TiSn2S2SeTe3 (P1)

TiSn2S2SeTe3 was modelled from Hf3S2SeTe3 (R3; itself made from HfSTe by substitution) by replacing Hf by Ti, then replacing 66.7% of the Ti by Sn in an ordered pattern.

Method
r2SCAN+D3(BJ): meta-GGA DFT (VASP), gave the structure
HSE06+D3(BJ): hybrid DFT (VASP), at the r2SCAN+D3(BJ) geometry

Computing times, on virtual CPUs of a shared Intel Xeon server
Method | k-points | One run
r2SCAN+D3(BJ) (VASP) | 6×6×6 | not given
r2SCAN+D3(BJ) (GPAW) | 6×6×6 | 11 min on 8 CPUs
MS-B86bl (VASP) | 6×6×6 | not given
HSE06+D3(BJ) (VASP) | 6×6×6 | not given
One run is the wall time to compute the 9-atom cell from scratch, at fixed geometry with those k-points, plus any analysis of its bands, orbitals and charges, which differs between methods. HSE06+D3(BJ) (VASP) takes its exact exchange from every second k-point along each axis.

The formation energy's elemental references include the S8 molecule. HSE06+D3(BJ) tends to make a metal's bands too wide and its moments too large, so a GGA is often nearer to measurement. The density of states is a broadened average over interpolated bands, and can be 20% or more from the value at the Fermi level itself.

Structure
data_TiSn2S2SeTe3
_symmetry_space_group_name_H-M 'P1'
_symmetry_Int_Tables_number 1
_cell_length_a 6.641
_cell_length_b 6.65
_cell_length_c 7.473
_cell_angle_alpha 64.33
_cell_angle_beta 63.91
_cell_angle_gamma 60.27
loop_
_atom_site_label
_atom_site_fract_x
_atom_site_fract_y
_atom_site_fract_z
S1 0.7449 0.7474 0.7729
S2 0.0667 0.0755 0.7728
Se1 0.4227 0.4052 0.7507
Te1 0.5745 0.2099 0.2604
Te2 0.2859 0.9179 0.2597
Te3 0.8737 0.6229 0.2632
Sn1 0.3356 0.6729 0.9909
Sn2 0.9977 0.3359 0.9959
Ti1 0.6981 0.0125 0.9333

Properties
Formation energy (eV/atom): r2SCAN+D3(BJ) gives −0.535
Volume per atom (Å³): r2SCAN+D3(BJ) gives 27.49
Density of states within 0.4 eV of E_F (states/eV per atom): r2SCAN+D3(BJ) gives 0.41, HSE06+D3(BJ) gives 0.33

It has no band gap in r2SCAN+D3(BJ), and the states at the Fermi level are mainly Te p and Ti d. It has none in HSE06+D3(BJ) either.

Stability
Its r2SCAN+D3(BJ) energy of mixing from Ti3S2SeTe3 and Sn3S2SeTe3 in the R3 structure is +31 meV/atom.